Relaxed structures: MgZnS2

In MgZnS2, one S atom in 16 was replaced by Cl, As or Sb. All runs used one cell of 32 atoms, in which the atoms and the lattice relaxed.

MgZnS2 (P-4m2), relaxed in r2SCANh:
{"group": "P-4m2", "cell": {"a": 3.899, "c": 5.543}, "sites": [["Mg", "1a", 0, 0, 0], ["S", "2g", 0, 0.5, 0.2622], ["Zn", "1c", 0.5, 0.5, 0.5]]}

MgZnS2 (P-4m2), relaxed in HSE06:
{"group": "P-4m2", "cell": {"a": 3.916, "c": 5.559}, "sites": [["Mg", "1a", 0, 0, 0], ["S", "2g", 0, 0.5, 0.261], ["Zn", "1c", 0.5, 0.5, 0.5]]}

Cl substituting for S in MgZnS2 (P-4m2), 1 in 16, relaxed in r2SCAN:
{"group": "Fmm2", "cell": {"a": 15.739, "b": 15.806, "c": 11.101}, "sites": [["Cl", "4a", 0, 0, 0.9972], ["Mg", "8d", 0.125, 0, 0.3756], ["Mg", "8d", 0.1293, 0, 0.8686], ["Mg", "16e", 0.1267, 0.2499, 0.8748], ["S", "4a", 0, 0, 0.5055], ["S", "8b", 0.25, 0.25, 0.0071], ["S", "8c", 0, 0.2469, 0.5027], ["S", "8d", 0.2492, 0, 0.006], ["S", "16e", 0.1243, 0.1255, 0.7436], ["S", "16e", 0.1265, 0.1247, 0.2441], ["Zn", "8c", 0, 0.1234, 0.6241], ["Zn", "8c", 0, 0.1453, 0.1423], ["Zn", "16e", 0.2488, 0.125, 0.6236]]}

Cl substituting for S in MgZnS2 (P-4m2), 1 in 16, relaxed in PBEsol:
{"group": "Fmm2", "cell": {"a": 15.646, "b": 15.723, "c": 11.08}, "sites": [["Cl", "4a", 0, 0, 0.0005], ["Mg", "8d", 0.1251, 0, 0.376], ["Mg", "8d", 0.1292, 0, 0.8689], ["Mg", "16e", 0.1268, 0.2499, 0.3745], ["S", "4a", 0, 0, 0.5067], ["S", "8b", 0.25, 0.25, 0.0081], ["S", "8c", 0, 0.2468, 0.5034], ["S", "8d", 0.2491, 0, 0.0073], ["S", "16e", 0.1243, 0.1256, 0.7427], ["S", "16e", 0.1265, 0.1245, 0.243], ["Zn", "8c", 0, 0.1236, 0.6241], ["Zn", "8c", 0, 0.1441, 0.1409], ["Zn", "16e", 0.2488, 0.125, 0.6237]]}

Cl substituting for S in MgZnS2 (P-4m2), 1 in 16, relaxed in r2SCAN+D3(BJ):
{"group": "Fmm2", "cell": {"a": 15.663, "b": 15.718, "c": 11.031}, "sites": [["Cl", "4a", 0, 0, 0.999], ["Mg", "8d", 0.1251, 0, 0.3757], ["Mg", "8d", 0.1291, 0, 0.8692], ["Mg", "16e", 0.1267, 0.2499, 0.3746], ["S", "4a", 0, 0, 0.5053], ["S", "8b", 0.25, 0.25, 0.0071], ["S", "8c", 0, 0.247, 0.5024], ["S", "8d", 0.2493, 0, 0.0061], ["S", "16e", 0.1242, 0.1255, 0.7438], ["S", "16e", 0.1266, 0.1245, 0.2439], ["Zn", "8c", 0, 0.1236, 0.6239], ["Zn", "8c", 0, 0.1443, 0.1413], ["Zn", "16e", 0.2486, 0.1249, 0.6238]]}

Cl substituting for S in MgZnS2 (P-4m2), 1 in 16, relaxed in HSE06:
{"group": "Fmm2", "cell": {"a": 15.745, "b": 15.839, "c": 11.157}, "sites": [["Cl", "4a", 0, 0, 0.9924], ["Mg", "8d", 0.1252, 0, 0.3753], ["Mg", "8d", 0.1289, 0, 0.8677], ["Mg", "16e", 0.1266, 0.2495, 0.8742], ["S", "4a", 0, 0, 0.5045], ["S", "8b", 0.25, 0.25, 0.0061], ["S", "8c", 0, 0.2466, 0.5017], ["S", "8d", 0.249, 0, 0.0044], ["S", "16e", 0.1246, 0.1255, 0.7435], ["S", "16e", 0.1272, 0.1248, 0.2453], ["Zn", "8c", 0, 0.1236, 0.6241], ["Zn", "8c", 0, 0.1526, 0.1502], ["Zn", "16e", 0.2487, 0.1245, 0.623]]}

As substituting for S in MgZnS2 (P-4m2), 1 in 16, spin-polarized, relaxed in r2SCAN:
{"group": "Fmm2", "cell": {"a": 15.47, "b": 15.721, "c": 11.239}, "sites": [["As", "4a", 0, 0, 0.0178], ["Mg", "8d", 0.1252, 0, 0.8594], ["Mg", "8d", 0.1273, 0, 0.3762], ["Mg", "16e", 0.1249, 0.2479, 0.8765], ["S", "4a", 0, 0, 0.5052], ["S", "8b", 0.25, 0.25, 0.0072], ["S", "8c", 0, 0.2498, 0.5081], ["S", "8d", 0.2438, 0, 0.0062], ["S", "16e", 0.1255, 0.1267, 0.7391], ["S", "16e", 0.1268, 0.1268, 0.2499], ["Zn", "8c", 0, 0.125, 0.6205], ["Zn", "8c", 0, 0.1284, 0.1326], ["Zn", "16e", 0.2476, 0.1257, 0.1237]]}

As substituting for S in MgZnS2 (P-4m2), 1 in 16, spin-polarized, relaxed in PBEsol:
{"group": "Fmm2", "cell": {"a": 15.375, "b": 15.645, "c": 11.218}, "sites": [["As", "4a", 0, 0, 0.0186], ["Mg", "8d", 0.1245, 0, 0.8594], ["Mg", "8d", 0.1276, 0, 0.3761], ["Mg", "16e", 0.1249, 0.2475, 0.8765], ["S", "4a", 0, 0, 0.5059], ["S", "8b", 0.25, 0.25, 0.0082], ["S", "8c", 0, 0.2498, 0.5092], ["S", "8d", 0.2432, 0, 0.0075], ["S", "16e", 0.1255, 0.1268, 0.7378], ["S", "16e", 0.1269, 0.127, 0.2493], ["Zn", "8c", 0, 0.1248, 0.6202], ["Zn", "8c", 0, 0.1285, 0.1327], ["Zn", "16e", 0.2475, 0.1257, 0.1236]]}

As substituting for S in MgZnS2 (P-4m2), 1 in 16, spin-polarized, relaxed in r2SCAN+D3(BJ):
{"group": "Fmm2", "cell": {"a": 15.374, "b": 15.638, "c": 11.189}, "sites": [["As", "4a", 0, 0, 0.018], ["Mg", "8d", 0.1248, 0, 0.8592], ["Mg", "8d", 0.1275, 0, 0.3763], ["Mg", "16e", 0.1249, 0.2477, 0.8764], ["S", "4a", 0, 0, 0.5051], ["S", "8b", 0.25, 0.25, 0.0072], ["S", "8c", 0, 0.2499, 0.5081], ["S", "8d", 0.2435, 0, 0.0062], ["S", "16e", 0.1255, 0.1268, 0.7389], ["S", "16e", 0.1268, 0.1268, 0.2503], ["Zn", "8c", 0, 0.125, 0.6202], ["Zn", "8c", 0, 0.1284, 0.133], ["Zn", "16e", 0.2475, 0.1257, 0.1235]]}

As substituting for S in MgZnS2 (P-4m2), 1 in 16, spin-polarized, relaxed in r2SCANh:
{"group": "Fmm2", "cell": {"a": 15.467, "b": 15.714, "c": 11.231}, "sites": [["As", "4a", 0, 0, 0.0179], ["Mg", "8d", 0.1254, 0, 0.8593], ["Mg", "8d", 0.1272, 0, 0.3762], ["Mg", "16e", 0.125, 0.2479, 0.8765], ["S", "4a", 0, 0, 0.505], ["S", "8b", 0.25, 0.25, 0.007], ["S", "8c", 0, 0.2497, 0.5078], ["S", "8d", 0.2439, 0, 0.0059], ["S", "16e", 0.1255, 0.1267, 0.7393], ["S", "16e", 0.1269, 0.1268, 0.2501], ["Zn", "8c", 0, 0.1249, 0.6205], ["Zn", "8c", 0, 0.1287, 0.1329], ["Zn", "16e", 0.2476, 0.1257, 0.1236]]}

As substituting for S in MgZnS2 (P-4m2), 1 in 16, spin-polarized, relaxed in HSE06:
{"group": "Fmm2", "cell": {"a": 15.545, "b": 15.784, "c": 11.26}, "sites": [["As", "4a", 0, 0, 0.0174], ["Mg", "8d", 0.1259, 0, 0.8593], ["Mg", "8d", 0.1271, 0, 0.376], ["Mg", "16e", 0.125, 0.248, 0.8765], ["S", "4a", 0, 0, 0.5044], ["S", "8b", 0.25, 0.25, 0.0064], ["S", "8c", 0, 0.2495, 0.5071], ["S", "8d", 0.2443, 0, 0.0053], ["S", "16e", 0.1255, 0.1267, 0.74], ["S", "16e", 0.127, 0.1268, 0.2505], ["Zn", "8c", 0, 0.1248, 0.6207], ["Zn", "8c", 0, 0.1291, 0.1329], ["Zn", "16e", 0.2477, 0.1257, 0.1236]]}

Sb substituting for S in MgZnS2 (P-4m2), 1 in 16, spin-polarized, relaxed in r2SCAN:
{"group": "Fmm2", "cell": {"a": 15.538, "b": 15.822, "c": 11.286}, "sites": [["Mg", "8d", 0.1261, 0, 0.3762], ["Mg", "8d", 0.1334, 0, 0.851], ["Mg", "16e", 0.1251, 0.2472, 0.8778], ["S", "4a", 0, 0, 0.5058], ["S", "8b", 0.25, 0.25, 0.0072], ["S", "8c", 0, 0.2473, 0.5087], ["S", "8d", 0.2456, 0, 0.0066], ["S", "16e", 0.1263, 0.1281, 0.7374], ["S", "16e", 0.1281, 0.1279, 0.2523], ["Sb", "4a", 0, 0, 0.0151], ["Zn", "8c", 0, 0.1237, 0.621], ["Zn", "8c", 0, 0.1347, 0.1382], ["Zn", "16e", 0.2471, 0.1265, 0.1229]]}

Sb substituting for S in MgZnS2 (P-4m2), 1 in 16, spin-polarized, relaxed in PBEsol:
{"group": "Fmm2", "cell": {"a": 15.429, "b": 15.744, "c": 11.266}, "sites": [["Mg", "8d", 0.1266, 0, 0.3761], ["Mg", "8d", 0.1325, 0, 0.8508], ["Mg", "16e", 0.1251, 0.2467, 0.8779], ["S", "4a", 0, 0, 0.5063], ["S", "8b", 0.25, 0.25, 0.0082], ["S", "8c", 0, 0.2474, 0.5098], ["S", "8d", 0.2446, 0, 0.0078], ["S", "16e", 0.1262, 0.1282, 0.736], ["S", "16e", 0.1281, 0.1281, 0.2517], ["Sb", "4a", 0, 0, 0.0164], ["Zn", "8c", 0, 0.1234, 0.6205], ["Zn", "8c", 0, 0.1352, 0.1386], ["Zn", "16e", 0.2469, 0.1264, 0.1227]]}

Sb substituting for S in MgZnS2 (P-4m2), 1 in 16, spin-polarized, relaxed in r2SCAN+D3(BJ):
{"group": "Fmm2", "cell": {"a": 15.442, "b": 15.74, "c": 11.233}, "sites": [["Mg", "8d", 0.1263, 0, 0.3763], ["Mg", "8d", 0.1332, 0, 0.8509], ["Mg", "16e", 0.1251, 0.247, 0.8778], ["S", "4a", 0, 0, 0.5057], ["S", "8b", 0.25, 0.25, 0.0072], ["S", "8c", 0, 0.2473, 0.5087], ["S", "8d", 0.2453, 0, 0.0066], ["S", "16e", 0.1263, 0.1282, 0.7372], ["S", "16e", 0.1281, 0.1279, 0.2526], ["Sb", "4a", 0, 0, 0.0152], ["Zn", "8c", 0, 0.1236, 0.6208], ["Zn", "8c", 0, 0.1349, 0.1384], ["Zn", "16e", 0.2469, 0.1265, 0.1227]]}

Sb substituting for S in MgZnS2 (P-4m2), 1 in 16, spin-polarized, relaxed in r2SCANh:
{"group": "Fmm2", "cell": {"a": 15.53, "b": 15.814, "c": 11.279}, "sites": [["Mg", "8d", 0.1261, 0, 0.3762], ["Mg", "8d", 0.1334, 0, 0.8511], ["Mg", "16e", 0.1252, 0.2472, 0.8778], ["S", "4a", 0, 0, 0.5056], ["S", "8b", 0.25, 0.25, 0.0071], ["S", "8c", 0, 0.2472, 0.5084], ["S", "8d", 0.2456, 0, 0.0063], ["S", "16e", 0.1263, 0.128, 0.7376], ["S", "16e", 0.1281, 0.1279, 0.2524], ["Sb", "4a", 0, 0, 0.0154], ["Zn", "8c", 0, 0.1236, 0.621], ["Zn", "8c", 0, 0.135, 0.1383], ["Zn", "16e", 0.2471, 0.1265, 0.1228]]}

Sb substituting for S in MgZnS2 (P-4m2), 1 in 16, spin-polarized, relaxed in HSE06:
{"group": "Fmm2", "cell": {"a": 15.6, "b": 15.881, "c": 11.311}, "sites": [["Mg", "8d", 0.126, 0, 0.376], ["Mg", "8d", 0.1335, 0, 0.8511], ["Mg", "16e", 0.1253, 0.2473, 0.8778], ["S", "4a", 0, 0, 0.5049], ["S", "8b", 0.25, 0.25, 0.0065], ["S", "8c", 0, 0.2472, 0.5076], ["S", "8d", 0.2458, 0, 0.0056], ["S", "16e", 0.1263, 0.128, 0.7382], ["S", "16e", 0.1281, 0.1278, 0.2529], ["Sb", "4a", 0, 0, 0.0155], ["Zn", "8c", 0, 0.1236, 0.621], ["Zn", "8c", 0, 0.1353, 0.1385], ["Zn", "16e", 0.2471, 0.1264, 0.1228]]}
